Monoclinic CsK3Se6 from first principles

CsK3Se6 was modelled from Rb2Se3 (Cmc21) by replacing 25% of the Rb by Cs in an ordered pattern, then replacing Rb by K.

Method
PBEsol: plane-wave DFT (VASP), gave the structure
HSE06@PBE: hybrid DFT (GPAW), at the PBEsol geometry
PET-MAD-S 1.6: machine-learned potential, relaxed for itself
LAK: meta-GGA DFT (VASP), at the PBEsol geometry

Computing times, on virtual CPUs of a shared server
Method | k-points | One run
PBEsol (VASP) | 4×4×3 | not given
LAK (VASP) | 4×4×3 | not given
HSE06@PBE (GPAW) | 2×2×2 | 85 s on 2 CPUs
PET-MAD-S 1.6 | n/a | under 1 s on 1 CPU
One run is the wall time to compute the 10-atom cell from scratch, at fixed geometry with those k-points, plus any analysis of its bands, orbitals and charges, which differs between methods.

In PBEsol, the valence edge lies off the points of symmetry and was only roughly located, which at times puts the hole mass 10% or more off.

Structure
Monoclinic, Cm (No. 8), with a = 10.644 Å, b = 7.623 Å, c = 7.645 Å, β = 91.6°
Se 4b (0.3346, 0.256, 0.833), 4b (0.1693, 0.247, 0.309), 2a (0.2124, 0, 0.500), 2a (0.7907, 0, 0.022)
Cs 2a (0.5736, 0, 0.669)
K 2a (0.4154, 0, 0.170), 2a (0.0954, 0, 0.952), 2a (0.9048, 0, 0.457)

Properties
Band gap (eV): PBEsol gives 0.71, HSE06@PBE gives 1.44, LAK gives 1.23
Formation energy (eV/atom): PBEsol gives −0.800, PET-MAD-S 1.6 gives −0.974
Volume per atom (Å³): PBEsol gives 31.01, PET-MAD-S 1.6 gives 33.13
Bulk modulus (GPa): PET-MAD-S 1.6 gives 16
Harmonic-mean electron mass (m_e): PBEsol gives 0.529
Harmonic-mean hole mass (m_e): PBEsol gives 1.37

In PBEsol the gap is indirect; the valence edge is mainly Se p; the conduction edge is mainly Se p.

Stability
At 0 K, PET-MAD-S 1.6 finds no imaginary vibration in a supercell of 80 atoms.